Relaxed structures: MoPO5

In MoPO5, every Mo atom was replaced by Cr or W. Each began in the structure of MoPO5, and the atoms and the lattice relaxed within its symmetry.

WPO5 (P4/nmm), relaxed in PBEsol (VASP):
{"group": "P4/nmm", "origin": 2, "cell": {"a": 6.476, "c": 3.83}, "sites": [["O", "2c", 0.25, 0.25, 0.2213], ["O", "8i", 0.0544, 0.75, 0.2724], ["P", "2b", 0.25, 0.75, 0.5], ["W", "2c", 0.25, 0.25, 0.7191]]}

CrPO5 (P4/n), held on the lattice of MoPO5, spin-polarized, relaxed in PBEsol (VASP):
{"group": "P4/n", "origin": 2, "cell": {"a": 6.221, "c": 4.192}, "sites": [["Cr", "2c", 0.25, 0.25, 0.7835], ["O", "2c", 0.25, 0.25, 0.1559], ["O", "8g", 0.0465, 0.7108, 0.2948], ["P", "2b", 0.25, 0.75, 0.5]]}
